Crystal record: Al7P3AsSb3 (R3m)

This crystal was built from In7P3AsSb3 (R3m; itself made from InP by substitution) by replacing In by Al.

How was it computed?
Our DFT code relaxed the cell in r2SCAN, with our DFT code's soft PAW datasets, plane waves to 500 eV, Gaussian smearing of 0.02 eV. That geometry also served for the hybrid HSE06 (our DFT code).

Computing times, on virtual CPUs of a shared AMD EPYC server
Method | k-points | One run
r2SCAN (our DFT code) | 7×7×7 | 2.4 min on 1 CPU
HSE06 (our DFT code) | 4×4×4 | 54 s on 4 CPUs
HSE12+SOC (our DFT code) | 4×4×4 | 3.8 min on 12 CPUs
One run is the wall time to compute the 14-atom cell from scratch, at fixed geometry with those k-points, plus any analysis of its bands, orbitals and charges, which differs between methods.

Spin-orbit coupling is left out of the properties listed below, though the crystal holds Sb. The formation energy's elemental references include orthorhombic P. For the thermal conductivity, force constants were fitted to randomly displaced supercells, with k-meshes of their own, for the phonons' Boltzmann equation with three-phonon, four-phonon and isotope scattering. The crystal is perfect, ordered and at its 0 K volume, and conduction and scattering by electrons are left out. With r2SCAN or PBEsol, half of about 90 measured crystals came within a fifth and nine in ten within a factor of 2, not counting the softest and most anharmonic, for which no value is given. A random alloy can conduct several times less than an ordered one, and tens of times less if its masses differ widely. A learned potential lacks long-range dipole forces, and is typically 10 to 25% from DFT.

What does the calculation predict?
Method | Band gap (eV) | Formation energy (eV/atom) | Volume per atom (Å³) | Mean lattice thermal conductivity at 300 K (W/(m K))
r2SCAN | 0.61 | −0.448 | 24.49 | 25.8
HSE06 | 0.93 | n/a | n/a | n/a

In r2SCAN the gap is indirect; the valence edge is mainly Sb p. PBEsol in our DFT code disagrees on the band gap, giving 0.21 eV. Local-orbital PBEsol in the program CP2K disagrees on the band gap, giving 0.25 eV.

What is known of its stability?
At 0 K, r2SCAN finds no imaginary vibration at the zone centre.

Where are the atoms?
The crystal is trigonal (R3m). Its primitive cell in POSCAR format:
Al7P3AsSb3
1.0
-4.1008 0 0
2.0504 -3.5514 0
2.0504 1.1838 23.5431
P As Al Sb
3 1 7 3
Direct
0.9294 0.9647 0.894
0.5088 0.2544 0.7632
0.3498 0.6749 0.0247
0.2104 0.1052 0.3157
0.9967 0.9983 0.995
0.5761 0.2881 0.8642
0.1558 0.5779 0.7336
0.7178 0.8589 0.5767
0.2801 0.14 0.4201
0.855 0.4275 0.2825
0.417 0.7085 0.1255
0.0805 0.5402 0.6207
0.6428 0.8214 0.4642
0.7798 0.3899 0.1697